Relaxed structures: SnSi5C6

Biaxial strain was applied to SnSi5C6 in the (0001) plane. Positive strain is tensile. The atoms and the rest of the lattice relaxed, so that the only stress is the imposed one.

SnSi5C6 (R3), -1.6% biaxial strain in the (0001) plane, relaxed in PBEsol (VASP):
{"group": "R3", "cell": {"a": 5.378, "c": 15.595}, "sites": [["C", "3a", 0, 0, 0.0456], ["C", "3a", 0, 0, 0.365], ["C", "3a", 0, 0, 0.7061], ["C", "9b", 0.0039, 0.6356, 0.545], ["Si", "3a", 0, 0, 0.1693], ["Si", "3a", 0, 0, 0.8318], ["Si", "9b", 0.0028, 0.6743, 0.9992], ["Sn", "3a", 0, 0, 0.4996]]}

SnSi5C6 (R3), -0.8% biaxial strain in the (0001) plane, relaxed in PBEsol (VASP):
{"group": "R3", "cell": {"a": 5.422, "c": 15.562}, "sites": [["C", "3a", 0, 0, 0.0453], ["C", "3a", 0, 0, 0.3651], ["C", "3a", 0, 0, 0.7058], ["C", "9b", 0.0038, 0.6353, 0.5447], ["Si", "3a", 0, 0, 0.1693], ["Si", "3a", 0, 0, 0.8319], ["Si", "9b", 0.0034, 0.6745, 0.9994], ["Sn", "3a", 0, 0, 0.5003]]}

SnSi5C6 (R3), +0.8% biaxial strain in the (0001) plane, relaxed in PBEsol (VASP):
{"group": "R3", "cell": {"a": 5.51, "c": 15.501}, "sites": [["C", "3a", 0, 0, 0.2946], ["C", "3a", 0, 0, 0.6349], ["C", "3a", 0, 0, 0.9552], ["C", "9b", 0.0356, 0.6986, 0.7891], ["Si", "3a", 0, 0, 0.1678], ["Si", "3a", 0, 0, 0.8306], ["Si", "9b", 0.0083, 0.6711, 0.667], ["Sn", "3a", 0, 0, 0.4985]]}

SnSi5C6 (R3), +1.6% biaxial strain in the (0001) plane, relaxed in PBEsol (VASP):
{"group": "R3", "cell": {"a": 5.553, "c": 15.471}, "sites": [["C", "3a", 0, 0, 0.0446], ["C", "3a", 0, 0, 0.3651], ["C", "3a", 0, 0, 0.7053], ["C", "9b", 0.0036, 0.6345, 0.5439], ["Si", "3a", 0, 0, 0.1695], ["Si", "3a", 0, 0, 0.8323], ["Si", "9b", 0.0036, 0.6617, 0.6664], ["Sn", "3a", 0, 0, 0.5021]]}

SnSi5C6 (R3), +1.6% biaxial strain in the (0001) plane, other dimensions held, relaxed in PBEsol (VASP):
{"group": "R3", "cell": {"a": 5.553, "c": 15.531}, "sites": [["C", "3a", 0, 0, 0.0447], ["C", "3a", 0, 0, 0.3652], ["C", "3a", 0, 0, 0.7054], ["C", "9b", 0.0036, 0.6346, 0.544], ["Si", "3a", 0, 0, 0.1694], ["Si", "3a", 0, 0, 0.8323], ["Si", "9b", 0.0036, 0.6618, 0.6664], ["Sn", "3a", 0, 0, 0.5018]]}
